Relaxed structures: W3Mo

Films of W3Mo with (010) faces were cut to different thicknesses. Each has the bulk's composition, and bare surfaces. Indices refer to the conventional cell of the ordered crystal (Cmmm). On the cubic axes of the simpler crystal in which Mo and W aren't told apart, (010) is of the type {110}. The in-plane lattice was held at the bulk's, and all atoms relaxed.

W3Mo (Cmmm), relaxed in PBE:
{"group": "Cmmm", "cell": {"a": 3.174, "b": 4.495, "c": 9.002}, "sites": [["Mo", "2c", 0, 0.5, 0.5], ["W", "2b", 0, 0.5, 0], ["W", "4k", 0, 0, 0.2507]]}

The (010) surface of W3Mo (Cmmm), 4.5 Å film, relaxed in PBE:
8
Lattice="9.0018 0 0 0 3.1739 0 0 0 15.2476" pbc="T T F"
W 0 0 6.565
Mo 4.501 0 6.63
W 2.221 1.587 6.598
W 6.781 1.587 6.598
W 2.221 0 8.65
W 6.781 0 8.65
Mo 4.501 1.587 8.618
W 0 1.587 8.683

The (010) surface of W3Mo (Cmmm), 6.7 Å film, relaxed in PBE:
12
Lattice="9.0018 0 0 0 3.1739 0 0 0 17.4953" pbc="T T F"
W 0 0 6.572
Mo 4.501 0 6.584
W 2.252 1.587 6.577
W 6.75 1.587 6.577
W 2.258 0 8.748
W 6.744 0 8.748
W 0 1.587 8.748
Mo 4.501 1.587 8.748
W 0 0 10.923
Mo 4.501 0 10.911
W 2.252 1.587 10.918
W 6.75 1.587 10.918

The (010) surface of W3Mo (Cmmm), 9.0 Å film, relaxed in PBE:
16
Lattice="9.0018 0 0 0 3.1739 0 0 0 19.7429" pbc="T T F"
W 0 0 6.567
Mo 4.501 0 6.583
W 2.244 1.587 6.575
W 6.758 1.587 6.575
W 2.256 0 8.744
W 6.746 0 8.744
W 0 1.587 8.741
Mo 4.501 1.587 8.735
W 0 0 11.002
Mo 4.501 0 11.008
W 2.256 1.587 10.999
W 6.746 1.587 10.999
W 2.244 0 13.168
W 6.758 0 13.168
W 0 1.587 13.176
Mo 4.501 1.587 13.16
